Relaxed structures: Hf2SnS2Se4

In Hf2SnS2Se4, a fraction x of the Hf atoms was replaced by Zr. Every composition used one cell of 18 atoms with 4 of these sites, and the atoms and the lattice relaxed.

Hf2SnS2Se4 (Cm), relaxed in r2SCAN+D3(BJ) (VASP):
{"group": "Cm", "cell": {"a": 6.444, "b": 3.726, "c": 18.312, "beta": 90.02}, "sites": [["Hf", "2a", 0.0002, 0, 0.6634], ["Hf", "2a", 0.0003, 0, 0.3369], ["S", "2a", 0.1663, 0.5, 0.0855], ["S", "2a", 0.1671, 0.5, 0.4114], ["Se", "2a", 0.1668, 0.5, 0.7488], ["Se", "2a", 0.3327, 0, 0.9191], ["Se", "2a", 0.3335, 0, 0.5781], ["Se", "2a", 0.3337, 0, 0.2504], ["Sn", "2a", 0.4994, 0.5, 0.0065]]}

Hf2SnS2Se4 (Cm), relaxed in rev-vdW-DF2 (VASP):
{"group": "Cm", "cell": {"a": 6.449, "b": 3.732, "c": 18.181, "beta": 90.03}, "sites": [["Hf", "2a", 0.0001, 0, 0.337], ["Hf", "2a", 0.0002, 0, 0.6633], ["S", "2a", 0.1665, 0.5, 0.0881], ["S", "2a", 0.1668, 0.5, 0.4127], ["Se", "2a", 0.1668, 0.5, 0.7506], ["Se", "2a", 0.3329, 0, 0.9168], ["Se", "2a", 0.3335, 0, 0.5763], ["Se", "2a", 0.3335, 0, 0.2486], ["Sn", "2a", 0.4996, 0.5, 0.0067]]}

Hf3ZrSn2S4Se8 (Cm), relaxed in rev-vdW-DF2 (VASP):
{"group": "Cm", "cell": {"a": 36.874, "b": 3.738, "c": 6.461, "beta": 100.06}, "sites": [["Hf", "2a", 0.1683, 0.5, 0.6684], ["Hf", "2a", 0.3316, 0, 0.3316], ["Hf", "2a", 0.3317, 0.5, 0.8316], ["S", "2a", 0.0441, 0.5, 0.8778], ["S", "2a", 0.0441, 0, 0.3775], ["S", "2a", 0.2064, 0, 0.5434], ["S", "2a", 0.2067, 0.5, 0.0358], ["Se", "2a", 0.1239, 0, 0.7887], ["Se", "2a", 0.1239, 0.5, 0.2917], ["Se", "2a", 0.2882, 0.5, 0.4548], ["Se", "2a", 0.2882, 0, 0.9547], ["Se", "2a", 0.3753, 0.5, 0.2086], ["Se", "2a", 0.3753, 0, 0.7085], ["Se", "2a", 0.4584, 0, 0.1257], ["Se", "2a", 0.4585, 0.5, 0.6253], ["Sn", "2a", 0.0034, 0, 0.0038], ["Sn", "2a", 0.0035, 0.5, 0.5038], ["Zr", "2a", 0.1686, 0, 0.1684]]}

HfZrSnS2Se4 (Cm), relaxed in rev-vdW-DF2 (VASP):
{"group": "Cm", "cell": {"a": 36.835, "b": 3.744, "c": 6.471, "beta": 100.08}, "sites": [["Hf", "2a", 0.1683, 0.5, 0.6683], ["Hf", "2a", 0.3317, 0, 0.3317], ["S", "2a", 0.0441, 0.5, 0.8778], ["S", "2a", 0.0441, 0, 0.3775], ["S", "2a", 0.2063, 0, 0.5433], ["S", "2a", 0.2067, 0.5, 0.0357], ["Se", "2a", 0.1238, 0, 0.7886], ["Se", "2a", 0.1238, 0.5, 0.2917], ["Se", "2a", 0.2879, 0, 0.9569], ["Se", "2a", 0.288, 0.5, 0.4521], ["Se", "2a", 0.3756, 0.5, 0.2114], ["Se", "2a", 0.3759, 0, 0.7065], ["Se", "2a", 0.4584, 0, 0.1255], ["Se", "2a", 0.4584, 0.5, 0.6254], ["Sn", "2a", 0.0033, 0, 0.0038], ["Sn", "2a", 0.0034, 0.5, 0.5038], ["Zr", "2a", 0.1686, 0, 0.1683], ["Zr", "2a", 0.3318, 0.5, 0.8317]]}

HfZr3Sn2S4Se8 (Cm), relaxed in rev-vdW-DF2 (VASP):
{"group": "Cm", "cell": {"a": 36.791, "b": 3.75, "c": 6.482, "beta": 100.11}, "sites": [["Hf", "2a", 0.3318, 0.5, 0.8317], ["S", "2a", 0.0441, 0.5, 0.8777], ["S", "2a", 0.0441, 0, 0.3777], ["S", "2a", 0.2067, 0, 0.5397], ["S", "2a", 0.2068, 0.5, 0.0397], ["Se", "2a", 0.1234, 0, 0.7897], ["Se", "2a", 0.1234, 0.5, 0.2896], ["Se", "2a", 0.2879, 0.5, 0.457], ["Se", "2a", 0.2881, 0, 0.9521], ["Se", "2a", 0.3756, 0, 0.7114], ["Se", "2a", 0.3759, 0.5, 0.2065], ["Se", "2a", 0.4584, 0, 0.1257], ["Se", "2a", 0.4584, 0.5, 0.6256], ["Sn", "2a", 0.0034, 0, 0.0039], ["Sn", "2a", 0.0034, 0.5, 0.5039], ["Zr", "2a", 0.1684, 0.5, 0.6682], ["Zr", "2a", 0.1684, 0, 0.1682], ["Zr", "2a", 0.3318, 0, 0.3317]]}

Zr2SnS2Se4 (Cm), relaxed in r2SCAN+D3(BJ) (VASP):
{"group": "Cm", "cell": {"a": 6.495, "b": 3.756, "c": 18.222, "beta": 90.02}, "sites": [["S", "2a", 0.1662, 0.5, 0.0854], ["S", "2a", 0.167, 0.5, 0.4123], ["Se", "2a", 0.1669, 0.5, 0.7506], ["Se", "2a", 0.3326, 0, 0.9192], ["Se", "2a", 0.3336, 0, 0.577], ["Se", "2a", 0.3337, 0, 0.2486], ["Sn", "2a", 0.4993, 0.5, 0.0065], ["Zr", "2a", 0.0003, 0, 0.6637], ["Zr", "2a", 0.0003, 0, 0.3367]]}

Zr2SnS2Se4 (Cm), relaxed in rev-vdW-DF2 (VASP):
{"group": "Cm", "cell": {"a": 6.491, "b": 3.756, "c": 18.093, "beta": 90.04}, "sites": [["S", "2a", 0.1663, 0.5, 0.0881], ["S", "2a", 0.1671, 0.5, 0.4133], ["Se", "2a", 0.1668, 0.5, 0.7524], ["Se", "2a", 0.3327, 0, 0.9168], ["Se", "2a", 0.3335, 0, 0.5755], ["Se", "2a", 0.3338, 0, 0.2467], ["Sn", "2a", 0.4994, 0.5, 0.0067], ["Zr", "2a", 0.0001, 0, 0.6638], ["Zr", "2a", 0.0003, 0, 0.3367]]}
